Relaxed structures: SrTiO3

In SrTiO3, every Sr atom was replaced by Ca, Ba or Pb. Each began in the structure of SrTiO3, and the atoms and the lattice relaxed within its symmetry.

BaTiO3 (Pm-3m), unstable to distortion according to a learned potential, relaxed in optB88-vdW (CP2K):
{"group": "Pm-3m", "cell": {"a": 4.02}, "sites": [["Ba", "1b", 0.5, 0.5, 0.5], ["O", "3d", 0, 0, 0.5], ["Ti", "1a", 0, 0, 0]]}

PbTiO3 (Pm-3m), unstable to distortion according to a learned potential, relaxed in optB88-vdW (CP2K):
{"group": "Pm-3m", "cell": {"a": 3.977}, "sites": [["O", "3d", 0, 0, 0.5], ["Pb", "1b", 0.5, 0.5, 0.5], ["Ti", "1a", 0, 0, 0]]}

CaTiO3 (Pm-3m), held on the lattice of SrTiO3, relaxed in PBEsol (VASP):
{"group": "Pm-3m", "cell": {"a": 3.896}, "sites": [["Ca", "1b", 0.5, 0.5, 0.5], ["O", "3d", 0, 0, 0.5], ["Ti", "1a", 0, 0, 0]]}

CaTiO3 (Pm-3m), held on the lattice of SrTiO3, relaxed in r2SCAN (our DFT code):
{"group": "Pm-3m", "cell": {"a": 3.907}, "sites": [["Ca", "1b", 0.5, 0.5, 0.5], ["O", "3d", 0, 0, 0.5], ["Ti", "1a", 0, 0, 0]]}

CaTiO3 (Pm-3m), held on the lattice of SrTiO3, relaxed in optB88-vdW (CP2K):
{"group": "Pm-3m", "cell": {"a": 3.93}, "sites": [["Ca", "1b", 0.5, 0.5, 0.5], ["O", "3d", 0, 0, 0.5], ["Ti", "1a", 0, 0, 0]]}
